Monoclinic Sc4GeSe2P from first principles

Sc4GeSe2P was derived from Sc4GeSe2S (P2/m) by replacing S by P.

The geometry is from r2SCAN (500 eV cutoff) under symmetry constraints. Values from PBEsol and the machine-learned potential MACE-MPA-0 follow a separate relaxation.

Computing times, on virtual CPUs of a shared Intel Xeon server
Method | k-points | One run
r2SCAN | 6×10×6 | 2.8 min on 2 CPUs
PBEsol | 6×10×6 | 3.1 min on 1 CPU
r2SCAN (second run) | 6×10×6 | 2.1 min on 2 CPUs
HSE06 | 5×8×5 | 2.3 min on 4 CPUs
MACE-MPA-0 | n/a | 1 s on 1 CPU
One run is the wall time to compute the 8-atom cell from scratch, at fixed geometry with those k-points, plus any analysis of its bands, orbitals and charges, which differs between methods.

The formation energy's elemental references include orthorhombic P. The density of states is a broadened average over interpolated bands, and can be 20% or more from the value at the Fermi level itself.

Monoclinic, P2/m (No. 10), with a = 6.651 Å, b = 3.837 Å, c = 6.713 Å, β = 109.2°
P 1e (1/2, 1/2, 0)
Sc 2m (0.742, 0, 0.230), 2n (0.246, 1/2, 0.234)
Ge 1a (0, 0, 0)
Se 1f (0, 1/2, 1/2), 1g (1/2, 0, 1/2)

Property | r2SCAN | PBEsol | MACE-MPA-0
Formation energy (eV/atom) | −1.664 | −1.513 | −1.447
Volume per atom (Å³) | 20.22 | 19.47 | 20.24
Bulk modulus (GPa) | n/a | 89 | 72
Density of states at E_F (states/eV per atom) | 0.26 | 0.27 | n/a
Shear modulus (GPa) | n/a | 58 | 55
Debye temperature from elasticity (K) | n/a | 430 | 420
Highest phonon at Γ (cm⁻¹) | 318 | 323 | 287

It has no band gap in r2SCAN, and the states at the Fermi level are mainly Sc d. It has none in HSE06 either.

At 0 K, r2SCAN finds no imaginary vibration at the zone centre.